Crystal record: MgTiH6 (R-3)

This crystal was built from MgTiF6 (R-3) by replacing F by H.

Method
Our DFT code relaxed the cell in PBEsol, with our DFT code's soft PAW datasets, plane waves to 420 eV, Gaussian smearing of 0.1 eV. A copy was also relaxed with vdW-DF3-opt1 (Quantum ESPRESSO).

Computing times, on virtual CPUs of a shared AMD EPYC server
Method | k-points | One run
PBEsol (our DFT code) | 8×8×8 | 19 s on 1 CPU
vdW-DF3-opt1 (Quantum ESPRESSO) | 8×8×8 | not given
HSE06 (VASP) | 4×4×4 | not given
RPA@r2SCAN (VASP) | n/a | not given
PBEsol+DMFT (w2dynamics) | 10×10×10 | not given
One run is the wall time to compute the 8-atom cell from scratch, at fixed geometry with those k-points, plus any analysis of its bands, orbitals and charges, which differs between methods. The RPA's time for a cell covers about twenty starts of its program, on the primitive cell and several k-meshes, which count as one run. DMFT's k-points and times are for primitive cells, which can have fewer atoms, and one run covers its bands and all the iterations of its loop.

The cell's proportions changed by 51% as it relaxed. A machine-learned potential finds that this structure, once disturbed, distorts and gains at least 286 meV per atom. vdW-DF3-opt1 is a nonlocal van der Waals functional of the third generation, whose exchange and kernel were fitted together to molecular dimers. The density of states is a broadened average over interpolated bands, and can be 20% or more from the value at the Fermi level itself.

Properties
Property | PBEsol | vdW-DF3-opt1
Formation energy (eV/atom) | 0.143 | 0.096
Volume per atom (Å³) | 8.08 | 8.62
Density of states at E_F (states/eV per atom) | 0.24 | 0.25
Highest phonon at Γ (cm⁻¹) | 1666 | n/a

It has no band gap in PBEsol, and the states at the Fermi level are mainly Ti d. r2SCAN in our DFT code has no result, as it relaxes the crystal to another structure. The hybrid HISS in our DFT code has no result, as it relaxes the crystal to another structure. Dynamical mean-field theory (PBEsol+DMFT in w2dynamics; U = 4.6 eV and J = 0.57 eV on Ti d) describes the paramagnet at 600 K. Such results depend on U and J. The paramagnet is a Fermi liquid. It has a mass enhancement of 1.2 and no large unscreened d moment.

Stability
At 0 K, PBEsol finds it unstable, with imaginary vibration at the zone centre (down to 1220i cm⁻¹). In PBEsol it is unstable against its elements. The RPA's numerical error is about 5 meV per atom in a crystal with a clear gap and 15 in one without, or at times three times that, so it doesn't resolve smaller differences. In RPA@r2SCAN (VASP), at the PBEsol geometry and so with some strain energy, this crystal's formation energy from the elements is 0.226 eV/atom.

Structure
data_MgTiH6
_symmetry_space_group_name_H-M 'R-3'
_symmetry_Int_Tables_number 148
_cell_length_a 3.928
_cell_length_b 3.928
_cell_length_c 14.508
_cell_angle_alpha 90
_cell_angle_beta 90
_cell_angle_gamma 120
loop_
_atom_site_label
_atom_site_fract_x
_atom_site_fract_y
_atom_site_fract_z
H1 0.018 0.2976 0.2488
Mg1 0 0 0
Ti1 0 0 0.5